Relaxed structures: CaLaY2Ru

One point defect at a time was put into CaLaY2Ru: La vacancy; Ca-on-La antisite. The perfect cell has 30 atoms. Its lattice was held, and the atoms relaxed.

A neutral La vacancy in CaLaY2Ru (P4/mmm), 30-atom cell, relaxed in r2SCAN:
{"group": "C2/m", "cell": {"a": 15.633, "b": 11.025, "c": 12.378, "beta": 108.7}, "sites": [["Ca", "4h", 0, 0.2398, 0.5], ["Ca", "8j", 0.1171, 0.3183, 0.1257], ["La", "2a", 0, 0, 0], ["La", "4i", 0.1706, 0, 0.668], ["La", "4i", 0.177, 0.5, 0.6747], ["Ru", "4i", 0.0715, 0.5, 0.8679], ["Ru", "4i", 0.0902, 0, 0.8291], ["Ru", "4i", 0.2482, 0.5, 0.4944], ["Y", "4f", 0.25, 0.25, 0.5], ["Y", "4i", 0.0644, 0.5, 0.3481], ["Y", "4i", 0.083, 0, 0.3266], ["Y", "4i", 0.2446, 0, 0.0163], ["Y", "8j", 0.1016, 0.2556, 0.8275]]}

A neutral La vacancy in CaLaY2Ru (P4/mmm), 30-atom cell, relaxed in PBEsol:
{"group": "C2/m", "cell": {"a": 15.371, "b": 10.885, "c": 12.139, "beta": 108.28}, "sites": [["Ca", "4h", 0, 0.2404, 0.5], ["Ca", "8j", 0.1163, 0.3208, 0.1241], ["La", "2a", 0, 0, 0], ["La", "4i", 0.1713, 0, 0.6679], ["La", "4i", 0.1757, 0.5, 0.6765], ["Ru", "4i", 0.0687, 0.5, 0.8714], ["Ru", "4i", 0.0875, 0, 0.834], ["Ru", "4i", 0.2459, 0.5, 0.4966], ["Y", "4f", 0.25, 0.25, 0.5], ["Y", "4i", 0.0637, 0.5, 0.3471], ["Y", "4i", 0.0833, 0, 0.3279], ["Y", "4i", 0.2453, 0, 0.0167], ["Y", "8j", 0.1012, 0.2552, 0.8272]]}

A neutral Ca-on-La antisite in CaLaY2Ru (P4/mmm), 30-atom cell, relaxed in r2SCAN:
{"group": "C2/m", "cell": {"a": 15.633, "b": 11.025, "c": 12.378, "beta": 108.7}, "sites": [["Ca", "2b", 0, 0.5, 0], ["Ca", "4h", 0, 0.2501, 0.5], ["Ca", "8j", 0.1638, 0.253, 0.164], ["La", "2a", 0, 0, 0], ["La", "4i", 0.166, 0, 0.6683], ["La", "4i", 0.169, 0.5, 0.6676], ["Ru", "4i", 0.0847, 0, 0.8323], ["Ru", "4i", 0.0908, 0.5, 0.8172], ["Ru", "4i", 0.2458, 0.5, 0.5059], ["Y", "4f", 0.25, 0.25, 0.5], ["Y", "4i", 0.0829, 0, 0.3348], ["Y", "4i", 0.0829, 0.5, 0.3318], ["Y", "4i", 0.2489, 0.5, 0.9988], ["Y", "8j", 0.0842, 0.2513, 0.8332]]}

A neutral Ca-on-La antisite in CaLaY2Ru (P4/mmm), 30-atom cell, relaxed in PBEsol:
{"group": "C2/m", "cell": {"a": 15.371, "b": 10.885, "c": 12.139, "beta": 108.28}, "sites": [["Ca", "2b", 0, 0.5, 0], ["Ca", "4h", 0, 0.2491, 0.5], ["Ca", "8j", 0.1636, 0.2525, 0.1646], ["La", "2a", 0, 0, 0], ["La", "4i", 0.1667, 0, 0.6683], ["La", "4i", 0.1688, 0.5, 0.6667], ["Ru", "4i", 0.0855, 0, 0.8308], ["Ru", "4i", 0.0907, 0.5, 0.8182], ["Ru", "4i", 0.2484, 0.5, 0.5013], ["Y", "4f", 0.25, 0.25, 0.5], ["Y", "4i", 0.0823, 0.5, 0.3325], ["Y", "4i", 0.0828, 0, 0.3343], ["Y", "4i", 0.2494, 0.5, 0.9984], ["Y", "8j", 0.0847, 0.2511, 0.8334]]}
